Relaxed structures: GaAlAsSb

In GaAlAsSb, every Al atom was replaced by B or In. Each began in the structure of GaAlAsSb, and the atoms and the lattice relaxed within its symmetry.

GaAlAsSb (Pmm2), relaxed in SCAN (GPAW):
{"group": "Pmm2", "cell": {"a": 4.169, "b": 4.178, "c": 5.904}, "sites": [["Al", "1d", 0.5, 0.5, 0.5184], ["As", "1b", 0, 0.5, 0.7488], ["Ga", "1a", 0, 0, 0.9837], ["Sb", "1c", 0.5, 0, 0.249]]}

GaAlAsSb (Pmm2), relaxed in r2SCAN-L (VASP):
{"group": "Pmm2", "cell": {"a": 4.183, "b": 4.188, "c": 5.925}, "sites": [["Al", "1d", 0.5, 0.5, 0.5189], ["As", "1b", 0, 0.5, 0.7481], ["Ga", "1a", 0, 0, 0.9831], ["Sb", "1c", 0.5, 0, 0.2499]]}

GaBAsSb (Pmm2), relaxed in LDA (GPAW):
{"group": "Pmm2", "cell": {"a": 3.744, "b": 3.807, "c": 5.548}, "sites": [["As", "1b", 0, 0.5, 0.7156], ["B", "1d", 0.5, 0.5, 0.5145], ["Ga", "1a", 0, 0, 0.9804], ["Sb", "1c", 0.5, 0, 0.2894]]}

GaBAsSb (Pmm2), relaxed in SCAN (GPAW):
{"group": "Pmm2", "cell": {"a": 3.785, "b": 3.848, "c": 5.587}, "sites": [["As", "1b", 0, 0.5, 0.7174], ["B", "1d", 0.5, 0.5, 0.5147], ["Ga", "1a", 0, 0, 0.9807], ["Sb", "1c", 0.5, 0, 0.2872]]}

GaBAsSb (Pmm2), relaxed in r2SCAN-L (VASP):
{"group": "Pmm2", "cell": {"a": 3.819, "b": 3.858, "c": 5.611}, "sites": [["As", "1b", 0, 0.5, 0.7183], ["B", "1d", 0.5, 0.5, 0.5145], ["Ga", "1a", 0, 0, 0.9806], ["Sb", "1c", 0.5, 0, 0.2866]]}
